Relaxed structures: Ti2PdZn

Superlattices of Ti2PdZn and Hf2PdZn were built with (001) interfaces. Each has n planes of Ti and then n of Hf, and n was varied. Each stands free: its atoms and lattice relaxed, so the two kinds of layer share one in-plane lattice. The two pure crystals are given unstrained, in the same structure.

HfTiPdZn (P4mm), 3 + 3 superlattice, unstable to distortion according to a learned potential, relaxed in PBEsol (Quantum ESPRESSO):
{"group": "P4mm", "cell": {"a": 3.272, "c": 18.242}, "sites": [["Hf", "1b", 0.5, 0.5, 0.0724], ["Hf", "1b", 0.5, 0.5, 0.2506], ["Hf", "1b", 0.5, 0.5, 0.4274], ["Pd", "1a", 0, 0, 0.1631], ["Pd", "1a", 0, 0, 0.5147], ["Pd", "1a", 0, 0, 0.8285], ["Ti", "1b", 0.5, 0.5, 0.5956], ["Ti", "1b", 0.5, 0.5, 0.7485], ["Ti", "1b", 0.5, 0.5, 0.9061], ["Zn", "1a", 0, 0, 0.339], ["Zn", "1a", 0, 0, 0.6722], ["Zn", "1a", 0, 0, 0.9819]]}

HfTiPdZn (P4/mmm), 4 + 4 superlattice, relaxed in PBEsol (Quantum ESPRESSO):
{"group": "P4/mmm", "cell": {"a": 3.257, "c": 24.548}, "sites": [["Hf", "2h", 0.5, 0.5, 0.0664], ["Hf", "2h", 0.5, 0.5, 0.2005], ["Pd", "2g", 0, 0, 0.132], ["Pd", "2g", 0, 0, 0.3827], ["Ti", "2h", 0.5, 0.5, 0.3245], ["Ti", "2h", 0.5, 0.5, 0.4427], ["Zn", "1a", 0, 0, 0], ["Zn", "1b", 0, 0, 0.5], ["Zn", "2g", 0, 0, 0.268]]}
